Sn7S3SeTe3 (R3m)

Sn7S3SeTe3 was built from Pb7S3SeTe3 (R3m; itself made from PbS by substitution) by replacing Pb by Sn.

Structure relaxed by r2SCAN in the program VASP. Also run on that structure: the hybrid HSE06 (VASP). Relaxed separately: PBEsol (VASP) and the machine-learned potential SevenNet-0.

Computing times, on virtual CPUs of a shared Intel Xeon server
Method | k-points | One run
r2SCAN (VASP) | 6×6×6 | 6.7 min on 16 CPUs
PBEsol (VASP) | 6×6×6 | 3.3 min on 6 CPUs
LAK (VASP) | 6×6×6 | 34 min on 1 CPU
TM (VASP) | 6×6×6 | 9.3 min on 4 CPUs
HSE06 (VASP) | 4×4×4 | 49 min on 16 CPUs
SevenNet-0 | n/a | under 1 s on 1 CPU
One run is the wall time to compute the 14-atom cell from scratch, at fixed geometry with those k-points, plus any analysis of its bands, orbitals and charges, which differs between methods. Semilocal runs correct the energies, forces and stresses of HSE06 (VASP) for a coarse k-mesh, and a single run's time leaves them out.

A machine-learned potential finds that this structure, once disturbed, distorts and gains at least 5 meV per atom. Spin-orbit coupling is left out of the properties listed below, though the crystal holds Te. The formation energy's elemental references include the S8 molecule. The HSE06 k-mesh is coarse, which can put its gap about 0.1 eV off.

data_Sn7S3SeTe3
_symmetry_space_group_name_H-M 'R3m'
_symmetry_Int_Tables_number 160
_cell_length_a 4.289
_cell_length_b 4.289
_cell_length_c 75.305
_cell_angle_alpha 90
_cell_angle_beta 90
_cell_angle_gamma 120
loop_
_atom_site_label
_atom_site_fract_x
_atom_site_fract_y
_atom_site_fract_z
S1 0 0 0.7878
S2 0 0 0.2115
S3 0 0 0.9216
Se1 0 0 0.4999
Te1 0 0 0.3558
Te2 0 0 0.0746
Te3 0 0 0.6368
Sn1 0 0 0.9992
Sn2 0 0 0.7182
Sn3 0 0 0.437
Sn4 0 0 0.1468
Sn5 0 0 0.8604
Sn6 0 0 0.5703
Sn7 0 0 0.2801

At 0 K, SevenNet-0 finds no imaginary vibration in a supercell of 56 atoms.

Property | r2SCAN | HSE06 | PBEsol | SevenNet-0
Band gap (eV) | 0.04 | 0.15 | 0.00 | n/a
Formation energy (eV/atom) | −0.325 | n/a | −0.371 | −0.370
Volume per atom (Å³) | 28.56 | n/a | 26.96 | 29.08
Bulk modulus (GPa) | n/a | n/a | n/a | 33